Monoclinic TaSi3C2Ge2 from first principles

TaSi3C2Ge2 was derived from SnSi3C2Ge2 (Cm; itself made from SiC by substitution) by replacing Sn by Ta.

PBE: plane-wave DFT (GPAW), gave the structure
PET-OMAD-S: machine-learned potential, relaxed for itself

Computing times, on virtual CPUs of a shared server
Method | k-points | One run
PBE (GPAW) | 13×8×13 | 8.6 min on 8 CPUs
LAK (VASP) | 13×8×13 | not given
PET-OMAD-S | n/a | under 1 s on 1 CPU
One run is the wall time to compute the 8-atom cell from scratch, at fixed geometry with those k-points, plus any analysis of its bands, orbitals and charges, which differs between methods.

The cell's proportions changed by 24% as it relaxed. The density of states is a broadened average over interpolated bands, and can be 20% or more from the value at the Fermi level itself. The formation energy's elemental references include diamond-cubic C.

Property | PBE | PET-OMAD-S
Formation energy (eV/atom) | 0.111 | 0.069
Volume per atom (Å³) | 14.69 | 14.17
Bulk modulus (GPa) | n/a | 142
Density of states at E_F (states/eV per atom) | 0.19 | n/a

It has no band gap in PBE. The tight-binding model GFN1-xTB disagrees on the density of states at E_F, giving 0.41 states/eV per atom.

At 0 K, PET-OMAD-S finds it unstable, with imaginary vibration in a supercell of 64 atoms (down to 33i cm⁻¹). In PBE it is unstable against its elements.

The crystal is monoclinic (Cm). Its primitive cell in JSON:
{"lattice_angstrom": [[0.0, 0.0, -3.0007], [-5.1341, 0.5446, 0.0], [3.4164, 7.2648, 1.5003]], "species": ["C", "C", "Si", "Si", "Si", "Ge", "Ge", "Ta"], "fractional": [[0.4345, 0.0898, 0.869], [0.9491, 0.6107, 0.8982], [0.9766, 0.296, 0.9532], [0.8241, 0.5078, 0.6482], [0.4867, 0.82, 0.9734], [0.6496, 0.0252, 0.2992], [0.1429, 0.4636, 0.2857], [0.2866, 0.9371, 0.5731]]}